Crystal record: La3PdGe3 (Imm2)

The starting structure is a calculated one from the Alexandria database (agm005926389).

How was it computed?
Our DFT code relaxed the cell in r2SCAN, with our DFT code's soft PAW datasets, plane waves to 500 eV, Gaussian smearing of 0.1 eV. That geometry also served for the hybrid HSE06 (our DFT code). A copy was also relaxed with PBEsol (our DFT code) and the machine-learned potential PET-OMat-S.

Computing times, on virtual CPUs of a shared AMD EPYC server
Method | k-points | One run
r2SCAN (our DFT code) | 9×9×9 | 91 s on 2 CPUs
r2SCAN (VASP) | 9×9×9 | not given
PBEsol (our DFT code) | 9×9×9 | 1.9 min on 1 CPU
r2SCAN+D3(BJ)-ATM (our DFT code) | 9×9×9 | 2.8 min on 1 CPU
HSE06 (our DFT code) | 9×9×9 | 75 s on 16 CPUs
PET-OMat-S | n/a | under 1 s on 1 CPU
One run is the wall time to compute the 7-atom cell from scratch, at fixed geometry with those k-points, plus any analysis of its bands, orbitals and charges, which differs between methods.

HSE06 tends to make a metal's bands too wide and its moments too large, so a GGA is often nearer to measurement. The density of states is a broadened average over interpolated bands, and can be 20% or more from the value at the Fermi level itself.

What does the calculation predict?
Property | r2SCAN | HSE06 | PBEsol | PET-OMat-S
Formation energy (eV/atom) | −0.945 | n/a | −0.875 | −0.871
Volume per atom (Å³) | 25.58 | n/a | 24.55 | 25.79
Bulk modulus (GPa) | n/a | n/a | 71 | 63
Density of states at E_F (states/eV per atom) | 0.73 | 0.61 | 0.84 | n/a
Shear modulus (GPa) | n/a | n/a | 26 | 24
Debye temperature from elasticity (K) | n/a | n/a | 221 | 212
Highest phonon at Γ (cm⁻¹) | n/a | n/a | 235 | 219

It has no band gap in r2SCAN. It has none in HSE06 either.

What is known of its stability?
At 0 K, PBEsol finds no imaginary vibration at the zone centre.

Where are the atoms?
The crystal is orthorhombic (Imm2). Its primitive cell in POSCAR format:
La3PdGe3
1.0
-4.2817 0 0
0 -4.4136 0
-2.1409 -2.2068 9.4735
Ge Pd La
3 1 3
Direct
0.4606 0.4606 0.0787
0.1725 0.1725 0.655
0.7562 0.2562 0.4876
0.8848 0.3848 0.2305
0.999 0.999 0.0019
0.6345 0.6345 0.7309
0.3183 0.8183 0.3634